Orthorhombic Ti4FeNi from first principles

The starting structure is a calculated one from the Alexandria database (agm003749689).

r2SCAN: meta-GGA DFT (our DFT code), gave the structure
HSE06: hybrid DFT (our DFT code), at the r2SCAN geometry
PBEsol: plane-wave DFT (our DFT code), relaxed for itself
PET-OMat-S: machine-learned potential, relaxed for itself

Computing times, on virtual CPUs of a shared AMD EPYC server
Method | k-points | One run
r2SCAN (our DFT code) | 10×10×9 | 74 s on 1 CPU
r2SCAN (VASP) | 10×10×9 | not given
PBEsol (our DFT code) | 10×10×9 | 62 s on 1 CPU
r2SCAN-L (VASP) | 10×10×9 | not given
r2SCAN+rVV10 (our DFT code) | 10×10×9 | 57 s on 1 CPU
HSE06 (our DFT code) | 10×10×9 | 67 s on 8 CPUs
HISS (our DFT code) | 10×10×9 | 2 min on 8 CPUs
PET-OMat-S | n/a | under 1 s on 1 CPU
PBEsol+DMFT (w2dynamics) | 8×10×10 | not given
One run is the wall time to compute the 6-atom cell from scratch, at fixed geometry with those k-points, plus any analysis of its bands, orbitals and charges, which differs between methods. DMFT's k-points and times are for primitive cells, which can have fewer atoms, and one run covers its bands and all the iterations of its loop.

The properties listed below are for a state with no moment on Fe or Ni. HSE06 tends to make a metal's bands too wide and its moments too large, so a GGA is often nearer to measurement. The density of states is a broadened average over interpolated bands, and can be 20% or more from the value at the Fermi level itself.

Orthorhombic, Cmmm (No. 65), with a = 4.207 Å, b = 9.684 Å, c = 4.195 Å
Ti 4i (0, 0.344, 0), 4j (0, 0.154, 1/2)
Fe 2a (0, 0, 0)
Ni 2c (0, 1/2, 1/2)

Property | r2SCAN | HSE06 | PBEsol | PET-OMat-S
Formation energy (eV/atom) | −0.175 | n/a | −0.279 | −0.265
Volume per atom (Å³) | 14.24 | n/a | 13.88 | 14.38
Bulk modulus (GPa) | n/a | n/a | 160 | 139
Density of states at E_F (states/eV per atom) | 1.00 | 0.64 | 1.09 | n/a
Shear modulus (GPa) | n/a | n/a | 66 | 58
Debye temperature from elasticity (K) | n/a | n/a | 458 | 430
Highest phonon at Γ (cm⁻¹) | n/a | n/a | 323 | 320

It has no band gap in r2SCAN. It has none in HSE06 or HISS either. The force field EAM disagrees on the shear modulus, giving 38 GPa. Dynamical mean-field theory (PBEsol+DMFT in w2dynamics; U = 6.6 eV and J = 0.82 eV on Fe d; U = 8.5 eV and J = 0.93 eV on Ni d; U = 3.7 eV and J = 0.57 eV on Ti d) describes the paramagnet at 600 K. Such results depend on U and J. The paramagnet is a Fermi liquid. It has a mass enhancement of 1.3 and no large unscreened d moment.

At 0 K, PBEsol finds no imaginary vibration at the zone centre.